Relaxed structures: Zn5Se4Te

The amount of Al in Zn5Se4Te was varied, by putting it in place of one Zn atom (site 4 of 5) in cells of 30 and 10 atoms. In each cell the atoms and the lattice relaxed.

Zn5Se4Te (R3m), relaxed in RPBE (SIESTA):
{"group": "R3m", "cell": {"a": 4.223, "c": 51.636}, "sites": [["Se", "3a", 0, 0, 0.2492], ["Se", "3a", 0, 0, 0.4526], ["Se", "3a", 0, 0, 0.6476], ["Se", "3a", 0, 0, 0.8509], ["Te", "3a", 0, 0, 0.0496], ["Zn", "3a", 0, 0, 0.1999], ["Zn", "3a", 0, 0, 0.4036], ["Zn", "3a", 0, 0, 0.5983], ["Zn", "3a", 0, 0, 0.8015], ["Zn", "3a", 0, 0, 0.9967]]}

Al substituting for Zn (site 4 of 5) in Zn5Se4Te (R3m), 6.67% Al, relaxed in LDA (VASP):
30
Lattice="0.0147 -6.9806 0.0033 -6.0675 3.503 -0.0065 2.0091 -1.16 -16.3837" pbc="T T T"
Zn -4.043 -4.632 -16.219
Zn -0.008 -4.649 -16.216
Zn -2.025 -1.155 -16.226
Se -4.051 -2.301 -15.459
Se -0.007 -2.32 -15.456
Se -2.046 1.173 -15.459
Zn -1.997 -5.794 -13.042
Zn -4.046 -2.337 -13.046
Zn -0.033 -2.305 -13.043
Se -0.001 -6.97 -12.267
Se -2.03 -3.478 -12.271
Se -4.057 0.019 -12.254
Zn 0.022 -6.984 -9.86
Zn -2.006 -3.491 -9.863
Al -4.034 0.005 -9.838
Se 0.023 -4.642 -9.052
Se -2.033 -1.15 -9.056
Se -4.048 2.318 -9.058
Zn 0.015 -4.643 -6.578
Zn -2.034 -1.149 -6.583
Zn -4.052 2.325 -6.585
Se -2.009 -5.802 -5.864
Se -4.045 -2.323 -5.867
Se -0.014 -2.316 -5.86
Zn -2.006 -5.811 -3.444
Zn -4.036 -2.321 -3.447
Zn 0.002 -2.325 -3.439
Te 0.009 -6.976 -2.432
Te -2.02 -3.483 -2.435
Te -4.045 0.011 -2.448

Al substituting for Zn (site 4 of 5) in Zn5Se4Te (R3m), 6.67% Al, relaxed in RPBE (SIESTA):
30
Lattice="-0.0012 -7.3635 -0.0004 -6.3752 3.6807 0.0008 2.1267 -1.2279 -17.2521" pbc="T T T"
Zn -4.247 -4.901 -17.073
Zn -0.007 -4.917 -17.073
Zn -2.113 -1.235 -17.078
Se 0.013 -2.462 -16.269
Se -4.246 -2.446 -16.269
Se -2.131 1.218 -16.269
Zn -2.098 -6.125 -13.734
Zn -4.247 -2.486 -13.734
Zn -0.024 -2.441 -13.734
Se -2.123 -3.684 -12.919
Se 0.003 -0.001 -12.919
Se -4.248 -0.002 -12.845
Zn -2.127 -3.682 -10.39
Al -4.251 0 -10.353
Zn -0.001 0.001 -10.39
Se 0.057 -4.875 -9.549
Se -2.184 -1.194 -9.549
Se -4.251 2.387 -9.548
Zn 0.024 -4.892 -6.93
Zn -2.152 -1.212 -6.929
Zn -4.252 2.424 -6.929
Se -2.11 -6.126 -6.176
Se -4.252 -2.475 -6.175
Se -0.019 -2.444 -6.171
Zn -2.124 -6.133 -3.625
Zn -4.252 -2.459 -3.625
Zn -0.004 -2.452 -3.617
Te -0.001 -7.361 -2.57
Te -2.128 -3.683 -2.57
Te -4.248 -0.002 -2.58

Al substituting for Zn (site 4 of 5) in Zn5Se4Te (R3m), 20% Al, relaxed in LDA (VASP):
10
Lattice="-4.1095 0 0 2.0548 -3.5589 0 2.0548 1.1863 15.98" pbc="T T T"
Zn 0 0 0.201
Se -2.055 -1.186 0.907
Zn -2.055 -1.186 3.32
Se 0 -2.373 4.02
Al 0 -2.373 6.444
Se 0 0 7.07
Zn 0 0 9.57
Se 2.055 -1.186 10.194
Zn 2.055 -1.186 12.62
Te 0 -2.373 13.57

Al substituting for Zn (site 4 of 5) in Zn5Se4Te (R3m), 20% Al, relaxed in RPBE (SIESTA):
10
Lattice="-4.3098 0 0 2.1549 -3.7324 0 2.1549 1.2441 16.9426" pbc="T T T"
Zn 0 0 0.205
Se -2.155 -1.244 0.974
Zn -2.155 -1.244 3.505
Se 0 -2.488 4.312
Al 0 -2.488 6.829
Se 0 0 7.467
Zn 0 0 10.123
Se 2.155 -1.244 10.82
Zn 2.155 -1.244 13.38
Te 0 -2.488 14.391
